Relaxed structures: HfPdZn2

In HfPdZn2, every Pd atom was replaced by Ni, Pt or Au. Each began in the structure of HfPdZn2, and the atoms and the lattice relaxed within its symmetry.

HfPdZn2 (F-43m), relaxed in LDA (our DFT code):
{"group": "F-43m", "cell": {"a": 6.218}, "sites": [["Hf", "4a", 0, 0, 0], ["Pd", "4c", 0.25, 0.25, 0.25], ["Zn", "4b", 0, 0, 0.5], ["Zn", "4d", 0.25, 0.25, 0.75]]}

HfPdZn2 (F-43m), relaxed in WC (SIESTA):
{"group": "F-43m", "cell": {"a": 6.269}, "sites": [["Hf", "4a", 0, 0, 0], ["Pd", "4c", 0.25, 0.25, 0.25], ["Zn", "4b", 0, 0, 0.5], ["Zn", "4d", 0.25, 0.25, 0.75]]}

HfNiZn2 (F-43m), relaxed in PBEsol (VASP):
{"group": "F-43m", "cell": {"a": 6.1}, "sites": [["Hf", "4a", 0, 0, 0], ["Ni", "4c", 0.25, 0.25, 0.25], ["Zn", "4b", 0, 0, 0.5], ["Zn", "4d", 0.25, 0.25, 0.75]]}

HfNiZn2 (F-43m), relaxed in LDA (our DFT code):
{"group": "F-43m", "cell": {"a": 6.033}, "sites": [["Hf", "4a", 0, 0, 0], ["Ni", "4c", 0.25, 0.25, 0.25], ["Zn", "4b", 0, 0, 0.5], ["Zn", "4d", 0.25, 0.25, 0.75]]}

HfNiZn2 (F-43m), relaxed in TM (VASP):
{"group": "F-43m", "cell": {"a": 6.093}, "sites": [["Hf", "4a", 0, 0, 0], ["Ni", "4c", 0.25, 0.25, 0.25], ["Zn", "4b", 0, 0, 0.5], ["Zn", "4d", 0.25, 0.25, 0.75]]}

HfNiZn2 (F-43m), relaxed in HSE06 (our DFT code):
{"group": "F-43m", "cell": {"a": 6.177}, "sites": [["Hf", "4a", 0, 0, 0], ["Ni", "4c", 0.25, 0.25, 0.25], ["Zn", "4b", 0, 0, 0.5], ["Zn", "4d", 0.25, 0.25, 0.75]]}

HfPtZn2 (F-43m), relaxed in PBEsol (VASP):
{"group": "F-43m", "cell": {"a": 6.297}, "sites": [["Hf", "4a", 0, 0, 0], ["Pt", "4c", 0.25, 0.25, 0.25], ["Zn", "4b", 0, 0, 0.5], ["Zn", "4d", 0.25, 0.25, 0.75]]}

HfPtZn2 (F-43m), relaxed in LDA (our DFT code):
{"group": "F-43m", "cell": {"a": 6.241}, "sites": [["Hf", "4a", 0, 0, 0], ["Pt", "4c", 0.25, 0.25, 0.25], ["Zn", "4b", 0, 0, 0.5], ["Zn", "4d", 0.25, 0.25, 0.75]]}

HfPtZn2 (F-43m), relaxed in TM (VASP):
{"group": "F-43m", "cell": {"a": 6.288}, "sites": [["Hf", "4a", 0, 0, 0], ["Pt", "4c", 0.25, 0.25, 0.25], ["Zn", "4b", 0, 0, 0.5], ["Zn", "4d", 0.25, 0.25, 0.75]]}

HfPtZn2 (F-43m), relaxed in HSE06 (our DFT code):
{"group": "F-43m", "cell": {"a": 6.362}, "sites": [["Hf", "4a", 0, 0, 0], ["Pt", "4c", 0.25, 0.25, 0.25], ["Zn", "4b", 0, 0, 0.5], ["Zn", "4d", 0.25, 0.25, 0.75]]}

HfPtZn2 (F-43m), relaxed in WC (SIESTA):
{"group": "F-43m", "cell": {"a": 6.288}, "sites": [["Hf", "4a", 0, 0, 0], ["Pt", "4c", 0.25, 0.25, 0.25], ["Zn", "4b", 0, 0, 0.5], ["Zn", "4d", 0.25, 0.25, 0.75]]}

HfAuZn2 (F-43m), relaxed in LDA (our DFT code):
{"group": "F-43m", "cell": {"a": 6.33}, "sites": [["Au", "4c", 0.25, 0.25, 0.25], ["Hf", "4a", 0, 0, 0], ["Zn", "4b", 0, 0, 0.5], ["Zn", "4d", 0.25, 0.25, 0.75]]}

HfNiZn2 (F-43m), held on the lattice of HfPdZn2, spin-polarized, relaxed in r2SCAN (our DFT code):
{"group": "F-43m", "cell": {"a": 6.321}, "sites": [["Hf", "4a", 0, 0, 0], ["Ni", "4c", 0.25, 0.25, 0.25], ["Zn", "4b", 0, 0, 0.5], ["Zn", "4d", 0.25, 0.25, 0.75]]}

HfNiZn2 (F-43m), held on the lattice of HfPdZn2, spin-polarized, relaxed in PBEsol (VASP):
{"group": "F-43m", "cell": {"a": 6.28}, "sites": [["Hf", "4a", 0, 0, 0], ["Ni", "4c", 0.25, 0.25, 0.25], ["Zn", "4b", 0, 0, 0.5], ["Zn", "4d", 0.25, 0.25, 0.75]]}

HfNiZn2 (F-43m), held on the lattice of HfPdZn2, spin-polarized, relaxed in LDA (our DFT code):
{"group": "F-43m", "cell": {"a": 6.219}, "sites": [["Hf", "4a", 0, 0, 0], ["Ni", "4c", 0.25, 0.25, 0.25], ["Zn", "4b", 0, 0, 0.5], ["Zn", "4d", 0.25, 0.25, 0.75]]}

HfNiZn2 (F-43m), held on the lattice of HfPdZn2, spin-polarized, relaxed in TM (VASP):
{"group": "F-43m", "cell": {"a": 6.278}, "sites": [["Hf", "4a", 0, 0, 0], ["Ni", "4c", 0.25, 0.25, 0.25], ["Zn", "4b", 0, 0, 0.5], ["Zn", "4d", 0.25, 0.25, 0.75]]}
